Relaxed structures: TaMoSi

Films of TaMoSi with (100) faces were cut to different thicknesses. Each has the bulk's composition, and bare surfaces. Indices refer to the conventional cell of the ordered crystal (Pnma). The in-plane lattice was held at the bulk's, and all atoms relaxed.

The (100) surface of TaMoSi (Pnma), 3.4 Å film, relaxed in r2SCAN (VASP):
6
Lattice="3.3656 0 0 0 8.058 0 0 0 15.8845" pbc="T T F"
Ta 0.841 6.644 7.059
Si 0.841 1.138 7.276
Mo 0.841 3.618 7.284
Si 2.524 5.167 8.609
Mo 2.524 7.647 8.6
Ta 2.524 2.615 8.825

The (100) surface of TaMoSi (Pnma), 3.4 Å film, relaxed in PBEsol (VASP):
6
Lattice="3.3293 0 0 0 8.0247 0 0 0 15.8845" pbc="T T F"
Ta 0.832 6.593 7.061
Si 0.832 1.138 7.23
Mo 0.832 3.622 7.302
Mo 2.497 7.634 8.583
Si 2.497 5.15 8.655
Ta 2.497 2.581 8.823

The (100) surface of TaMoSi (Pnma), 6.8 Å film, relaxed in r2SCAN (VASP):
12
Lattice="3.3656 0 0 0 8.058 0 0 0 19.2879" pbc="T T F"
Ta 0.841 6.711 6.928
Mo 0.841 3.58 7.241
Si 0.841 1.193 7.752
Si 2.524 5.077 7.992
Mo 2.524 7.536 8.705
Ta 2.524 2.706 9.281
Ta 0.841 5.351 10.007
Mo 0.841 0.522 10.582
Si 0.841 2.981 11.296
Si 2.524 6.865 11.536
Mo 2.524 4.478 12.047
Ta 2.524 1.347 12.36

The (100) surface of TaMoSi (Pnma), 6.8 Å film, relaxed in PBEsol (VASP):
12
Lattice="3.3293 0 0 0 8.0247 0 0 0 19.2879" pbc="T T F"
Ta 0.832 6.678 6.934
Mo 0.832 3.567 7.233
Si 0.832 1.188 7.73
Si 2.497 5.057 8.015
Mo 2.497 7.506 8.715
Ta 2.497 2.689 9.272
Ta 0.832 5.335 10.016
Mo 0.832 0.518 10.572
Si 0.832 2.967 11.273
Si 2.497 6.837 11.558
Mo 2.497 4.457 12.055
Ta 2.497 1.347 12.354

The (100) surface of TaMoSi (Pnma), 13.6 Å film, relaxed in r2SCAN (VASP):
24
Lattice="3.3656 0 0 0 8.058 0 0 0 26.0945" pbc="T T F"
Ta 0.841 6.701 6.869
Mo 0.841 3.572 7.307
Si 0.841 1.184 7.8
Si 2.524 5.1 7.958
Mo 2.524 7.545 8.678
Ta 2.524 2.72 9.32
Ta 0.841 5.371 9.967
Mo 0.841 0.539 10.561
Si 2.524 6.975 11.32
Si 0.841 2.885 11.388
Mo 2.524 4.555 12.105
Ta 2.524 1.289 12.793
Ta 0.841 6.769 13.301
Mo 0.841 3.503 13.989
Si 2.524 5.173 14.707
Si 0.841 1.083 14.775
Mo 2.524 7.519 15.534
Ta 2.524 2.687 16.128
Ta 0.841 5.338 16.775
Mo 0.841 0.513 17.416
Si 0.841 2.958 18.136
Si 2.524 6.874 18.295
Mo 2.524 4.486 18.787
Ta 2.524 1.357 19.226

The (100) surface of TaMoSi (Pnma), 13.6 Å film, relaxed in PBEsol (VASP):
24
Lattice="3.3293 0 0 0 8.0247 0 0 0 26.0945" pbc="T T F"
Ta 0.832 6.665 6.879
Mo 0.832 3.565 7.276
Si 0.832 1.192 7.787
Si 2.497 5.074 7.979
Mo 2.497 7.515 8.687
Ta 2.497 2.71 9.32
Ta 0.832 5.342 9.965
Mo 0.832 0.546 10.543
Si 2.497 6.95 11.322
Si 0.832 2.876 11.384
Mo 2.497 4.549 12.116
Ta 2.497 1.282 12.792
Ta 0.832 6.743 13.302
Mo 0.832 3.476 13.979
Si 2.497 5.149 14.71
Si 0.832 1.075 14.773
Mo 2.497 7.478 15.552
Ta 2.497 2.683 16.129
Ta 0.832 5.315 16.775
Mo 0.832 0.51 17.408
Si 0.832 2.951 18.116
Si 2.497 6.832 18.308
Mo 2.497 4.46 18.819
Ta 2.497 1.36 19.216
